Relaxed structures: Al2AsPO8

Biaxial strain was applied to Al2AsPO8 in the (001) plane. Positive strain is tensile. The atoms and the rest of the lattice relaxed, so that the only stress is the imposed one.

Al2AsPO8 (I-4), -1.2% biaxial strain in the (001) plane, relaxed in PBEsol (VASP):
{"group": "I-4", "cell": {"a": 7.098, "c": 15.089}, "sites": [["Al", "8g", 0.2395, 0.2563, 0.3752], ["As", "2a", 0, 0, 0], ["As", "2d", 0, 0.5, 0.75], ["O", "8g", 0.0462, 0.8068, 0.0624], ["O", "8g", 0.054, 0.3299, 0.3075], ["O", "8g", 0.0626, 0.3138, 0.8137], ["O", "8g", 0.0709, 0.8376, 0.5582], ["P", "2b", 0, 0, 0.5], ["P", "2c", 0, 0.5, 0.25]]}

Al2AsPO8 (I-4), +1.2% biaxial strain in the (001) plane, relaxed in PBEsol (VASP):
{"group": "I-4", "cell": {"a": 7.27, "c": 14.881}, "sites": [["Al", "8g", 0.2394, 0.2559, 0.3752], ["As", "2a", 0, 0, 0], ["As", "2d", 0, 0.5, 0.75], ["O", "8g", 0.0523, 0.8125, 0.0627], ["O", "8g", 0.0595, 0.3359, 0.308], ["O", "8g", 0.0686, 0.3202, 0.8141], ["O", "8g", 0.0762, 0.8443, 0.5588], ["P", "2b", 0, 0, 0.5], ["P", "2c", 0, 0.5, 0.25]]}

Al2AsPO8 (I-4), +2.4% biaxial strain in the (001) plane, relaxed in PBEsol (VASP):
{"group": "I-4", "cell": {"a": 7.357, "c": 14.786}, "sites": [["Al", "8g", 0.2393, 0.2557, 0.3752], ["As", "2a", 0, 0, 0], ["As", "2d", 0, 0.5, 0.75], ["O", "8g", 0.0555, 0.8155, 0.0628], ["O", "8g", 0.0624, 0.339, 0.3083], ["O", "8g", 0.0718, 0.3236, 0.8143], ["O", "8g", 0.0792, 0.848, 0.5591], ["P", "2b", 0, 0, 0.5], ["P", "2c", 0, 0.5, 0.25]]}

Al2AsPO8 (I-4), +2.4% biaxial strain in the (001) plane, other dimensions held, relaxed in PBEsol (VASP):
{"group": "I-4", "cell": {"a": 7.357, "c": 14.987}, "sites": [["Al", "8g", 0.2392, 0.2558, 0.3752], ["As", "2a", 0, 0, 0], ["As", "2d", 0, 0.5, 0.75], ["O", "8g", 0.0574, 0.817, 0.0626], ["O", "8g", 0.065, 0.3405, 0.3078], ["O", "8g", 0.0743, 0.3255, 0.814], ["O", "8g", 0.0824, 0.8502, 0.5586], ["P", "2b", 0, 0, 0.5], ["P", "2c", 0, 0.5, 0.25]]}
